Trigonal Ba4MnRe2O12 from first principles

The starting structure is that of Ba4CoRe2O12 (R-3m), with Co replaced by Mn.

VASP relaxed the atoms and the lattice in PBE+U, with PBE PAW potentials (O, Mn_pv, Ba_sv_GW, Re), a 520 eV cutoff, Gaussian smearing of 0.05 eV, U = 3.9 eV on Mn d and 5×5×5 k-points along the computed cell's own vectors. r2SCAN was run once at that geometry, with no U, from the same starting spins. The spins are collinear and spin–orbit coupling is left out, so no moment has an orbital part. An atom's moment is the part within a sphere round it, so the atoms' moments needn't add up to the cell's. In a test, such moments on V to Ni lay typically 0.2 to 0.4 μB from measured ordered moments.

Computing times, on virtual CPUs of a shared server
Method | k-points | Work | Runs | Total CPU time
PBE+U (VASP) | 5×5×5 | 1 cell of 19 atoms, relaxed | 2 | 58 min
r2SCAN (VASP) | 5×5×5 | 1 cell of 19 atoms, fixed geometry | 1 | 69 min
A total includes any relaxation, mostly from another method's geometry, and further runs for band edges, spin states, other properties or references, whose cells and meshes can differ.

The PBE+U formation energy is against the pure elements, each relaxed by the same method but with no U on Mn. It includes the fitted corrections of Wang et al. (2021) that the Materials Project uses: −0.687 eV for each O and −1.668 eV for each Mn. In a test on known compounds, such values lay typically 0.05 eV per atom from measured enthalpies, and over 0.18 in one case of ten. It doesn't show whether the crystal is stable against other compounds.

The crystal is trigonal, R-3m (No. 166, hexagonal axes), with a = 5.806 Å, c = 28.205 Å. These and the sites are of the conventional cell, and the computed one has 19 atoms.

Element | Site | Position | Spin moment in PBE+U (μB) | Spin moment in r2SCAN (μB)
O | 18h | 0.1782, 0.3563, 0.0444 | 0.02 | 0.03
O | 18h | 0.0194, 0.5097, 0.1213 | 0.01 | 0.01
Mn | 3a | 0, 0, 0 | 4.57 | 4.45
Ba | 6c | 0, 0, 0.2914 | 0.00 | 0.00
Ba | 6c | 0, 0, 0.1312 | 0.00 | 0.00
Re | 6c | 0, 0, 0.4200 | 0.04 | 0.06

Property | Method and value
Net spin moment of the 19-atom cell | PBE+U gives 5.00 μB, r2SCAN gives 5.01 μB
Formation energy | PBE+U gives −2.739 eV/atom
Volume | PBE+U gives 14.44 Å³ per atom

In PBE+U the state given has parallel spins, and a gap at the computed k-points. Its spins started with sizes of 5 μB on Mn and 1 μB on Re. The crystal was relaxed from a start with parallel spins. No other order was tried, so the true one is left open. The relaxation kept the symmetry of the atoms and their starting spins. Any distortions of under 0.02 Å were then averaged out.